Crystal record: V6CrGe (P-3)

This crystal was modelled from V6CrGe (Pm-3) by rearranging the Cr and Ge atoms into a pattern of space group P-3.

How was it computed?
r2SCAN: meta-GGA DFT (VASP), gave the structure
PET-OMat-S: machine-learned potential, relaxed for itself
vdW-DF3-opt1: plane-wave DFT (Quantum ESPRESSO), at the r2SCAN geometry

Computing times, on virtual CPUs of a shared AMD EPYC server
Method | k-points | One run
r2SCAN (VASP) | 5×5×4 | not given
r2SCAN (GPAW) | 5×5×4 | 74 min on 8 CPUs
vdW-DF3-opt1 (Quantum ESPRESSO) | 5×5×4 | not given
PET-OMat-S | n/a | 1 s on 1 CPU
One run is the wall time to compute the 24-atom cell from scratch, at fixed geometry with those k-points, plus any analysis of its bands, orbitals and charges, which differs between methods.

The properties listed below are for a state with no moment on Cr. vdW-DF3-opt1 is a nonlocal van der Waals functional of the third generation, whose exchange and kernel were fitted together to molecular dimers. The density of states is a broadened average over interpolated bands, and can be 20% or more from the value at the Fermi level itself.

Where are the atoms?
Trigonal, P-3 (No. 147), with a = 6.656 Å, c = 8.171 Å
V 6g (0.2507, 0.2470, 0.254), 6g (0.0816, 0.4157, 0.420), 6g (0.4179, 0.0844, 0.087)
Cr 2d (2/3, 1/3, 0.330), 1b (0, 0, 1/2)
Ge 1a (0, 0, 0), 2d (1/3, 2/3, 0.167)

What does the calculation predict?
Formation energy (eV/atom): r2SCAN gives −0.176, PET-OMat-S gives −0.195
Volume per atom (Å³): r2SCAN gives 13.06, PET-OMat-S gives 13.26
Bulk modulus (GPa): PET-OMat-S gives 186
Density of states within 0.4 eV of E_F (states/eV per atom): r2SCAN gives 0.99, vdW-DF3-opt1 gives 1.07

It has no band gap in r2SCAN, and the states at the Fermi level are mainly V d.

What is known of its stability?
At 0 K, PET-OMat-S finds no imaginary vibration at the zone centre. In r2SCAN another ordering, of space group P3, lies 4 meV/atom lower.